Relaxed structures: MnCd3O4

In MnCd3O4, every Mn atom was replaced by Co, Ni or Hg. Each began in the structure of MnCd3O4, and the atoms and the lattice relaxed within its symmetry.

MnCd3O4 (Pmmm), spin-polarized, relaxed in r2SCAN:
{"group": "Pmmm", "cell": {"a": 3.26, "b": 4.671, "c": 6.575}, "sites": [["Cd", "1c", 0, 0, 0.5], ["Cd", "2t", 0.5, 0.5, 0.2462], ["Mn", "1a", 0, 0, 0], ["O", "1e", 0, 0.5, 0], ["O", "1g", 0, 0.5, 0.5], ["O", "2s", 0.5, 0, 0.2311]]}

MnCd3O4 (Pmmm), spin-polarized, relaxed in PBEsol:
{"group": "Pmmm", "cell": {"a": 3.218, "b": 4.679, "c": 6.562}, "sites": [["Cd", "1c", 0, 0, 0.5], ["Cd", "2t", 0.5, 0.5, 0.2458], ["Mn", "1a", 0, 0, 0], ["O", "1e", 0, 0.5, 0], ["O", "1g", 0, 0.5, 0.5], ["O", "2s", 0.5, 0, 0.2218]]}

MnCd3O4 (Pmmm), spin-polarized, relaxed in HSE12s:
{"group": "Pmmm", "cell": {"a": 3.262, "b": 4.634, "c": 6.552}, "sites": [["Cd", "1c", 0, 0, 0.5], ["Cd", "2t", 0.5, 0.5, 0.2464], ["Mn", "1a", 0, 0, 0], ["O", "1e", 0, 0.5, 0], ["O", "1g", 0, 0.5, 0.5], ["O", "2s", 0.5, 0, 0.2363]]}

CoCd3O4 (Pmmm), spin-polarized, relaxed in PBEsol:
{"group": "Pmmm", "cell": {"a": 3.204, "b": 4.599, "c": 6.541}, "sites": [["Cd", "1c", 0, 0, 0.5], ["Cd", "2t", 0.5, 0.5, 0.2428], ["Co", "1a", 0, 0, 0], ["O", "1e", 0, 0.5, 0], ["O", "1g", 0, 0.5, 0.5], ["O", "2s", 0.5, 0, 0.2147]]}

NiCd3O4 (Pmmm), spin-polarized, relaxed in PBEsol:
{"group": "Pmmm", "cell": {"a": 3.214, "b": 4.558, "c": 6.513}, "sites": [["Cd", "1c", 0, 0, 0.5], ["Cd", "2t", 0.5, 0.5, 0.242], ["Ni", "1a", 0, 0, 0], ["O", "1e", 0, 0.5, 0], ["O", "1g", 0, 0.5, 0.5], ["O", "2s", 0.5, 0, 0.2152]]}

NiCd3O4 (Pmmm), spin-polarized, relaxed in HSE06:
{"group": "Pmmm", "cell": {"a": 3.229, "b": 4.588, "c": 6.532}, "sites": [["Cd", "1c", 0, 0, 0.5], ["Cd", "2t", 0.5, 0.5, 0.2423], ["Ni", "1a", 0, 0, 0], ["O", "1e", 0, 0.5, 0], ["O", "1g", 0, 0.5, 0.5], ["O", "2s", 0.5, 0, 0.2224]]}

NiCd3O4 (Pmmm), spin-polarized, relaxed in HSE12s:
{"group": "Pmmm", "cell": {"a": 3.215, "b": 4.573, "c": 6.503}, "sites": [["Cd", "1c", 0, 0, 0.5], ["Cd", "2t", 0.5, 0.5, 0.2426], ["Ni", "1a", 0, 0, 0], ["O", "1e", 0, 0.5, 0], ["O", "1g", 0, 0.5, 0.5], ["O", "2s", 0.5, 0, 0.2236]]}

HgCd3O4 (Pmmm), relaxed in r2SCAN:
{"group": "Pmmm", "cell": {"a": 3.362, "b": 4.719, "c": 6.741}, "sites": [["Cd", "1c", 0, 0, 0.5], ["Cd", "2t", 0.5, 0.5, 0.2526], ["Hg", "1a", 0, 0, 0], ["O", "1e", 0, 0.5, 0], ["O", "1g", 0, 0.5, 0.5], ["O", "2s", 0.5, 0, 0.2615]]}

HgCd3O4 (Pmmm), relaxed in PBEsol:
{"group": "Pmmm", "cell": {"a": 3.349, "b": 4.705, "c": 6.713}, "sites": [["Cd", "1c", 0, 0, 0.5], ["Cd", "2t", 0.5, 0.5, 0.2525], ["Hg", "1a", 0, 0, 0], ["O", "1e", 0, 0.5, 0], ["O", "1g", 0, 0.5, 0.5], ["O", "2s", 0.5, 0, 0.2611]]}

HgCd3O4 (Pmmm), relaxed in HSE06:
{"group": "Pmmm", "cell": {"a": 3.36, "b": 4.719, "c": 6.733}, "sites": [["Cd", "1c", 0, 0, 0.5], ["Cd", "2t", 0.5, 0.5, 0.2526], ["Hg", "1a", 0, 0, 0], ["O", "1e", 0, 0.5, 0], ["O", "1g", 0, 0.5, 0.5], ["O", "2s", 0.5, 0, 0.26]]}

HgCd3O4 (Pmmm), relaxed in HSE12s:
{"group": "Pmmm", "cell": {"a": 3.344, "b": 4.696, "c": 6.701}, "sites": [["Cd", "1c", 0, 0, 0.5], ["Cd", "2t", 0.5, 0.5, 0.2527], ["Hg", "1a", 0, 0, 0], ["O", "1e", 0, 0.5, 0], ["O", "1g", 0, 0.5, 0.5], ["O", "2s", 0.5, 0, 0.2598]]}

HgCd3O4 (Pmmm), held on the lattice of MnCd3O4, relaxed in r2SCAN:
{"group": "Pmmm", "cell": {"a": 3.26, "b": 4.671, "c": 6.575}, "sites": [["Cd", "1c", 0, 0, 0.5], ["Cd", "2t", 0.5, 0.5, 0.2519], ["Hg", "1a", 0, 0, 0], ["O", "1e", 0, 0.5, 0], ["O", "1g", 0, 0.5, 0.5], ["O", "2s", 0.5, 0, 0.2609]]}

HgCd3O4 (Pmmm), held on the lattice of MnCd3O4, relaxed in PBEsol:
{"group": "Pmmm", "cell": {"a": 3.218, "b": 4.679, "c": 6.562}, "sites": [["Cd", "1c", 0, 0, 0.5], ["Cd", "2t", 0.5, 0.5, 0.2517], ["Hg", "1a", 0, 0, 0], ["O", "1e", 0, 0.5, 0], ["O", "1g", 0, 0.5, 0.5], ["O", "2s", 0.5, 0, 0.2606]]}

HgCd3O4 (Pmmm), held on the lattice of MnCd3O4, relaxed in HSE06:
{"group": "Pmmm", "cell": {"a": 3.273, "b": 4.656, "c": 6.578}, "sites": [["Cd", "1c", 0, 0, 0.5], ["Cd", "2t", 0.5, 0.5, 0.252], ["Hg", "1a", 0, 0, 0], ["O", "1e", 0, 0.5, 0], ["O", "1g", 0, 0.5, 0.5], ["O", "2s", 0.5, 0, 0.2597]]}

HgCd3O4 (Pmmm), held on the lattice of MnCd3O4, relaxed in HSE12s:
{"group": "Pmmm", "cell": {"a": 3.262, "b": 4.636, "c": 6.551}, "sites": [["Cd", "1c", 0, 0, 0.5], ["Cd", "2t", 0.5, 0.5, 0.2521], ["Hg", "1a", 0, 0, 0], ["O", "1e", 0, 0.5, 0], ["O", "1g", 0, 0.5, 0.5], ["O", "2s", 0.5, 0, 0.2595]]}
